Orthorhombic WV3N4 from first principles

WV3N4 was derived from WMo3N4 (Pmm2; itself made from MoN by substitution) by replacing Mo by V.

How was it computed?
Our DFT code relaxed the cell in r2SCAN, with our DFT code's soft PAW datasets, plane waves to 500 eV, Gaussian smearing of 0.1 eV. A copy was also relaxed with PBEsol (our DFT code).

Computing times, on virtual CPUs of a shared AMD EPYC server
Method | k-points | One run
r2SCAN (our DFT code) | 14×7×8 | 83 s on 1 CPU
PBEsol (our DFT code) | 14×7×8 | 60 s on 1 CPU
mBEEF (VASP) | 14×7×8 | not given
MS2 (VASP) | 14×7×8 | not given
HSE06 (our DFT code) | 11×6×7 | 56 s on 4 CPUs
PBEsol+DMFT (w2dynamics) | 12×8×6 | not given
One run is the wall time to compute the 8-atom cell from scratch, at fixed geometry with those k-points, plus any analysis of its bands, orbitals and charges, which differs between methods. DMFT's k-points and times are for primitive cells, which can have fewer atoms, and one run covers its bands and all the iterations of its loop.

The resistivity is only the part that phonons cause in a perfect, ordered crystal, by the Boltzmann equation with harmonic phonons and no thermal expansion. In tests, half of 74 compounds measured 1.1 to 2 times r2SCAN's value, or 1.2 to 2.1 times PBEsol's, in part from their defects. A quarter measured more, carbides often several times as much, and a few about a third less than was computed. Spin-orbit coupling is left out, and can matter with W: in tests with Ta, W, Re, Ir and Pt, leaving it out put the resistivity 4 to 36% low. The mean over directions is the inverse of the mean conductivity, and is near a polycrystal's value.

What does the calculation predict?
Property | r2SCAN | PBEsol
Formation energy (eV/atom) | −1.136 | −1.176
Volume per atom (Å³) | 8.94 | 8.80
Resistivity from phonons at 300 K (mean over directions), in μΩ cm | 11.2 | 10.0
Bulk modulus (GPa) | n/a | 371

It has no band gap in r2SCAN, and the states at the Fermi level are mainly V d. It has none in HSE06 either. The machine-learned potential MACE-MPA-0 disagrees on the formation energy, giving −0.805 eV/atom. Dynamical mean-field theory (PBEsol+DMFT in w2dynamics; U = 5.8 eV and J = 0.64 eV on V d; a static U of 6 eV on N p) describes the paramagnet at 600 K. Such results depend on U and J, and some true Mott insulators stay metals. The paramagnet is a Fermi liquid. It has a mass enhancement of 1.2 and no large unscreened d moment.

What is known of its stability?
At 0 K, r2SCAN finds no imaginary vibration in a supercell of 160 atoms.

Where are the atoms?
data_WV3N4
_symmetry_space_group_name_H-M 'Pmm2'
_symmetry_Int_Tables_number 25
_cell_length_a 2.778
_cell_length_b 5.365
_cell_length_c 4.797
_cell_angle_alpha 90
_cell_angle_beta 90
_cell_angle_gamma 90
loop_
_atom_site_label
_atom_site_fract_x
_atom_site_fract_y
_atom_site_fract_z
N1 0 0.2532 0.3304
N2 0.5 0.2529 0.8361
V1 0 0 0.9994
V2 0 0.5 0.9978
V3 0.5 0.5 0.5021
W1 0.5 0 0.5011